Relaxed structures: ZrSSe

One point defect at a time was put into a sheet of ZrSSe: S vacancy; Zr vacancy (next to 2 S and 4 Se); Se vacancy. The perfect cell has 36 atoms. Its lattice was held, and the atoms relaxed.

A sheet of ZrSSe, relaxed in r2SCAN:
36
Lattice="6.4902 11.2546 0 -12.9803 0 0 0 0 16.2571" pbc="T T F"
Se -10.811 0 6.526
Se -4.321 0 6.526
Se -10.811 3.752 6.526
Se -4.321 3.752 6.526
Se -4.321 7.503 6.526
Se 2.17 7.503 6.526
S -7.577 1.876 6.735
S -1.087 1.876 6.735
S -7.577 5.627 6.735
S -1.087 5.627 6.735
S -1.087 9.379 6.735
S 5.403 9.379 6.735
Zr -6.49 0 8.129
Zr 0 0 8.129
Zr -9.735 1.876 8.129
Zr -3.245 1.876 8.129
Zr -6.49 3.752 8.129
Zr 0 3.752 8.129
Zr -3.245 5.627 8.129
Zr 3.245 5.627 8.129
Zr -6.49 7.503 8.129
Zr 0 7.503 8.129
Zr -3.245 9.379 8.129
Zr 3.245 9.379 8.129
S -11.893 1.876 9.522
S -5.403 1.876 9.522
S -5.403 5.627 9.522
S 1.087 5.627 9.522
S -5.403 9.379 9.522
S 1.087 9.379 9.522
Se -8.66 0 9.731
Se -2.17 0 9.731
Se -8.66 3.752 9.731
Se -2.17 3.752 9.731
Se -2.17 7.503 9.731
Se 4.321 7.503 9.731

A neutral S vacancy in a sheet of ZrSSe, 36-atom cell, relaxed in r2SCAN:
35
Lattice="6.4902 11.2546 0 -12.9803 0 0 0 0 16.2571" pbc="T T F"
Se -4.342 7.512 6.54
Se 2.148 7.494 6.54
Se -10.855 0.064 6.577
S -7.384 1.876 6.609
Se 2.125 3.687 6.577
Se -4.287 3.753 6.561
S -1.174 5.797 6.622
S -7.665 9.209 6.622
Se 2.203 11.253 6.561
S -0.988 1.876 6.831
S -7.574 5.593 6.765
S -1.084 9.413 6.765
Zr -9.39 1.876 7.885
Zr -0.181 4.049 7.897
Zr 6.309 10.957 7.897
Zr 3.221 5.595 8.145
Zr -3.269 9.411 8.145
Zr -3.194 1.876 8.189
Zr -6.378 3.774 8.185
Zr -3.311 5.712 8.188
Zr -6.519 7.408 8.181
Zr -0.029 7.598 8.181
Zr 3.179 9.294 8.188
Zr 0.112 11.232 8.185
S 1.011 5.588 9.486
S -5.479 9.418 9.486
S -5.347 1.876 9.583
S -5.422 5.62 9.633
S 1.068 9.386 9.633
Se -8.691 0.091 9.696
Se -8.691 3.66 9.696
Se -2.076 3.797 9.722
Se 4.414 11.209 9.722
Se 4.285 7.436 9.793
Se -2.205 7.57 9.793

A neutral S vacancy in a sheet of ZrSSe, 36-atom cell, relaxed in PBEsol:
35
Lattice="6.3742 11.0633 0 -12.7484 0 0 0 0 16.2571" pbc="T T F"
Se -10.66 0.058 6.536
Se 2.089 3.63 6.536
Se -4.265 7.378 6.526
Se 2.109 7.373 6.526
S -7.25 1.844 6.602
Se -4.214 3.692 6.553
S -1.155 5.703 6.617
S -7.529 9.048 6.617
Se 2.16 11.059 6.553
S -7.433 5.498 6.741
S -1.059 9.253 6.741
S -0.971 1.844 6.797
Zr -9.238 1.844 7.887
Zr -0.164 3.976 7.906
Zr -6.539 10.775 7.906
Zr 3.162 5.493 8.134
Zr -3.213 9.258 8.134
Zr -3.129 1.844 8.182
Zr -6.268 3.707 8.192
Zr -3.25 5.623 8.194
Zr -6.41 7.28 8.189
Zr -0.036 7.471 8.189
Zr 3.124 9.128 8.194
Zr 0.106 11.044 8.192
S 0.994 5.489 9.508
S -5.38 9.262 9.508
S -5.247 1.844 9.604
Se -8.538 0.094 9.709
Se -8.538 3.594 9.709
Se -2.037 3.735 9.733
S -5.323 5.526 9.655
S 1.051 9.225 9.655
Se 4.337 11.016 9.733
Se 4.205 7.305 9.812
Se -2.17 7.446 9.812

A neutral Zr vacancy (next to 2 S and 4 Se) in a sheet of ZrSSe, 36-atom cell, relaxed in r2SCAN:
35
Lattice="6.4902 11.2546 0 -12.9803 0 0 0 0 16.2571" pbc="T T F"
S -7.285 1.876 6.16
Se -4.124 0.02 6.382
Se -4.124 3.732 6.382
Se -4.35 7.45 6.473
Se 2.14 7.556 6.473
S -7.644 5.798 6.598
S -1.154 9.208 6.598
S -0.987 5.455 6.925
S 5.503 9.551 6.925
S -0.876 1.876 7.049
Se -10.486 0.232 7.191
Se -10.486 3.519 7.191
Zr -6.535 0.057 7.608
Zr -6.535 3.694 7.608
Zr -3.245 1.876 8.129
Zr -3.245 5.526 8.129
Zr 3.245 5.89 8.129
Zr -6.49 7.503 8.129
Zr 0 7.503 8.129
Zr -3.245 9.116 8.129
Zr 3.245 9.48 8.129
Zr -12.936 0.057 8.649
Zr 0.044 3.694 8.649
Se -8.984 0.232 9.066
Se -8.984 3.519 9.066
S -5.615 1.876 9.208
S -5.503 5.455 9.332
S 0.987 9.551 9.332
S 1.154 5.798 9.659
S -5.336 9.208 9.659
Se -2.14 7.45 9.784
Se 4.35 7.556 9.784
Se -2.366 0.02 9.875
Se -2.366 3.732 9.875
S 0.795 1.876 10.098

A neutral Zr vacancy (next to 2 S and 4 Se) in a sheet of ZrSSe, 36-atom cell, relaxed in PBEsol:
35
Lattice="6.3742 11.0633 0 -12.7484 0 0 0 0 16.2571" pbc="T T F"
S -7.186 1.844 6.162
Se -4.043 0.025 6.365
Se -4.043 3.663 6.365
Se -4.274 7.312 6.459
Se 2.1 7.439 6.459
S -7.515 5.713 6.579
S -1.141 9.038 6.579
S -0.958 5.346 6.911
S 5.416 9.405 6.911
S -0.848 1.844 7.041
Se -10.302 0.245 7.186
Se -10.302 3.442 7.186
Zr -6.422 0.045 7.609
Zr -6.422 3.643 7.609
Zr -3.187 1.844 8.129
Zr -3.187 5.423 8.129
Zr 3.187 5.801 8.129
Zr -6.374 7.376 8.129
Zr 0 7.376 8.129
Zr -3.187 8.95 8.129
Zr 3.187 9.328 8.129
Zr -12.701 0.045 8.648
Zr 0.047 3.643 8.648
Se -8.821 0.245 9.071
Se -8.821 3.442 9.071
S -5.527 1.844 9.216
S -5.416 5.346 9.346
S 0.958 9.405 9.346
S 1.141 5.713 9.678
S -5.233 9.038 9.678
Se -2.1 7.312 9.798
Se 4.274 7.439 9.798
Se -2.331 0.025 9.892
Se -2.331 3.663 9.892
S 0.812 1.844 10.095

A neutral Se vacancy in a sheet of ZrSSe, 36-atom cell, spin-polarized, relaxed in r2SCAN:
35
Lattice="6.4902 11.2546 0 -12.9803 0 0 0 0 16.2571" pbc="T T F"
Se -4.334 3.761 6.397
Se 2.156 7.494 6.397
Se -4.4 0 6.468
Se -10.739 3.677 6.545
Se -4.248 7.578 6.545
S -1.052 5.57 6.683
S -7.542 5.684 6.683
S -1.087 1.783 6.762
S -7.66 1.904 6.775
S -1.169 9.35 6.775
S 5.403 9.472 6.762
Zr -6.536 0 8.102
Zr -3.337 1.903 8.067
Zr 0.024 3.715 8.087
Zr -6.428 3.827 8.073
Zr -3.219 5.523 8.074
Zr 3.272 5.731 8.074
Zr 0.062 7.428 8.073
Zr -6.466 7.54 8.087
Zr 3.153 9.352 8.067
Zr -0.324 0 8.367
Zr -9.581 2.167 8.375
Zr -3.091 9.088 8.375
S -11.848 1.792 9.453
S -5.417 1.884 9.489
S -5.39 5.644 9.487
S 1.1 5.611 9.487
S 1.074 9.371 9.489
S -5.357 9.463 9.453
Se -8.721 0 9.693
Se -2.158 3.733 9.709
Se 4.332 7.521 9.709
Se -2.352 0 9.842
Se -8.556 3.914 9.853
Se -2.066 7.34 9.853

A neutral Se vacancy in a sheet of ZrSSe, 36-atom cell, spin-polarized, relaxed in PBEsol:
35
Lattice="6.3742 11.0633 0 -12.7484 0 0 0 0 16.2571" pbc="T T F"
Se -4.329 0 6.45
Se -4.256 3.698 6.375
Se 2.118 7.366 6.375
Se -10.544 3.617 6.533
Se -4.17 7.446 6.533
S -1.065 1.752 6.747
S -1.03 5.47 6.667
S -7.404 5.593 6.667
S 5.309 9.311 6.747
S -7.526 1.873 6.76
S -1.151 9.19 6.76
Zr -6.427 0 8.109
Zr -3.281 1.868 8.058
Zr 0.028 3.647 8.095
Zr -6.312 3.763 8.068
Zr -3.157 5.428 8.07
Zr 3.217 5.635 8.07
Zr 0.062 7.3 8.068
Zr -6.346 7.416 8.095
Zr 3.093 9.195 8.058
Zr -0.318 0 8.362
Zr -9.411 2.129 8.374
Zr -3.037 8.935 8.374
S -11.639 1.762 9.482
S -5.319 1.852 9.504
S -5.294 5.545 9.504
S 1.08 5.518 9.504
S 1.055 9.212 9.504
S -5.264 9.301 9.482
Se -8.562 0 9.723
Se -2.123 3.67 9.723
Se 4.251 7.393 9.723
Se -2.326 0 9.847
Se -8.395 3.86 9.86
Se -2.021 7.203 9.86
